Crystal record: Y2Sc2In3N7 (Imm2)

The starting structure is that of ScN (Fm-3m), with 3/7 of the Sc replaced by In and 2/7 of the Sc replaced by Y in one ordered arrangement.

Our DFT code relaxed the cell in r2SCAN, with our DFT code's soft PAW datasets, plane waves to 500 eV, Gaussian smearing of 0.02 eV. A copy was also relaxed with PBEsol (our DFT code) and the machine-learned potential PET-OMat-S.

Computing times, on virtual CPUs of a shared Intel Xeon (Granite Rapids) server
Method | k-points | One run
r2SCAN (our DFT code) | 7×7×7 | 3.5 min on 2 CPUs
r2SCAN (VASP) | 7×7×7 | not given
PBEsol (our DFT code) | 7×7×7 | 68 s on 4 CPUs
r2SCAN+rVV10 (our DFT code) | 7×7×7 | 2.8 min on 1 CPU
HSE03 (our DFT code) | 4×4×4 | 3.5 min on 4 CPUs
PET-OMat-S | n/a | under 1 s on 1 CPU
One run is the wall time to compute the 14-atom cell from scratch, at fixed geometry with those k-points, plus any analysis of its bands, orbitals and charges, which differs between methods.

The crystal is orthorhombic (Imm2). Its primitive cell in extended XYZ format, in Å:
14
Lattice="-3.3169 0 0 0 4.7388 0 1.6585 -2.3694 -11.4792" pbc="T T T"
N -1.658 0 -8.22
N -1.658 0 -4.9
N -1.658 0 -1.701
N 0 2.369 -9.725
N 0 2.369 -6.532
N 0 2.369 -3.341
N 0 2.369 -0.023
Sc -1.658 2.369 -8.192
Sc -1.658 2.369 -4.883
Y 0 0 -0.009
Y 0 0 -6.548
In -1.658 2.369 -1.691
In 0 0 -9.801
In 0 0 -3.31

Y has 6 N at 2.34 to 2.42 Å; Sc has 6 N at 2.26 to 2.37 Å; In has 6 N at 2.29 to 2.38 Å.

Property | Method and value
Formation energy (eV/atom) | r2SCAN gives −1.116, PBEsol gives −0.998, PET-OMat-S gives −0.925
Bulk modulus (GPa) | PET-OMat-S gives 161

At 0 K, PET-OMat-S finds no imaginary vibration in a supercell of 56 atoms.